Relaxed structures: ZrO2

The outermost plane of O on both faces of a (001) film of ZrO2 was replaced by S or Se. The film has 9 atoms in its cell. They relaxed, at the in-plane lattice that an earlier step gave it.

A (001) film of ZrO2, about 8 Å thick, relaxed in PBEsol (GPAW):
9
Lattice="-2.5641 2.6062 0 -2.5641 -2.6062 0 0 0 20.6256" pbc="T T F"
O -2.061 -1.021 6.731
Zr -3.396 0.324 7.586
O -1.923 1.437 8.406
O -1.623 -1.494 9.47
Zr -2.744 2.218 10.313
O -1.301 1.113 11.156
O -3.564 1.438 12.22
Zr -2.092 0.326 13.04
O -3.426 -1.019 13.895

A (001) film of ZrO2, about 8 Å thick, with S for the outermost O, relaxed in PBEsol (GPAW):
9
Lattice="-2.5641 2.6062 0 -2.5641 -2.6062 0 0 0 20.1929" pbc="T T F"
S -1.465 -1.224 5.991
Zr -2.744 0.082 7.586
O -1.463 1.386 8.486
O -1.462 -1.221 9.126
Zr -0.176 0.079 10.096
O -1.461 1.381 11.066
O -1.461 -1.226 11.706
Zr -2.743 0.078 12.607
S -1.462 1.382 14.201

A (001) film of ZrO2, about 8 Å thick, with Se for the outermost O, relaxed in PBEsol (GPAW):
9
Lattice="-2.5641 2.6062 0 -2.5641 -2.6062 0 0 0 20.1929" pbc="T T F"
Se -1.474 -1.234 5.835
Zr -2.745 0.08 7.614
O -1.464 1.384 8.522
O -1.462 -1.222 9.105
Zr -0.178 0.078 10.096
O -1.458 1.384 11.087
O -1.457 -1.222 11.67
Zr -2.739 0.081 12.579
Se -1.461 1.388 14.358
